Monoclinic Zr3NbPd4Ga4 from first principles

This crystal was modelled from NbPdGa (I4mm) by replacing 75% of the Nb by Zr in an ordered pattern.

Method
We optimised the atoms and lattice with plane-wave r2SCAN in our DFT code, keeping the symmetry. We then ran SG4 (VASP) on the result. For comparison we relaxed it with PBEsol (our DFT code) and the machine-learned potential PET-OMat-S.

Computing times, on virtual CPUs of a shared Intel Xeon server
Method | k-points | One run
r2SCAN (our DFT code) | 6×6×6 | 3.9 min on 4 CPUs
PBEsol (our DFT code) | 6×6×6 | 5.5 min on 2 CPUs
SG4 (VASP) | 6×6×6 | not given
PET-OMat-S | n/a | under 1 s on 1 CPU
One run is the wall time to compute the 12-atom cell from scratch, at fixed geometry with those k-points, plus any analysis of its bands, orbitals and charges, which differs between methods.

SG4 is a GGA for solids, built on the semiclassical atom's expansion to fourth order. The density of states is a broadened average over interpolated bands, and can be 20% or more from the value at the Fermi level itself.

Properties
Property | r2SCAN | PBEsol | PET-OMat-S | SG4
Formation energy (eV/atom) | −0.600 | −0.613 | −0.571 | n/a
Volume per atom (Å³) | 16.63 | 16.26 | 17.00 | n/a
Bulk modulus (GPa) | n/a | 152 | 133 | n/a
Density of states within 0.4 eV of E_F (states/eV per atom) | 0.63 | 0.68 | n/a | 0.69
Shear modulus (GPa) | n/a | 44 | 36 | n/a
Debye temperature from elasticity (K) | n/a | 292 | 267 | n/a

It has no band gap in r2SCAN.

Stability
At 0 K, r2SCAN finds no imaginary vibration at the zone centre. Its r2SCAN energy of mixing from NbPdGa and ZrPdGa in the I4mm structure is +11 meV/atom.

Structure
data_Zr3NbPd4Ga4
_symmetry_space_group_name_H-M 'Cm'
_symmetry_Int_Tables_number 8
_cell_length_a 8.679
_cell_length_b 8.682
_cell_length_c 5.721
_cell_angle_alpha 90
_cell_angle_beta 112.23
_cell_angle_gamma 90
loop_
_atom_site_label
_atom_site_fract_x
_atom_site_fract_y
_atom_site_fract_z
Ga1 0.0876 0.2529 0.3496
Ga2 0.3398 0 0.3486
Ga3 0.8362 0 0.356
Zr1 0.9986 0 0.9964
Zr2 0.2481 0.2504 0.9923
Nb1 0.503 0 0.0091
Pd1 0.6533 0 0.6265
Pd2 0.4068 0.2468 0.6271
Pd3 0.1591 0 0.6252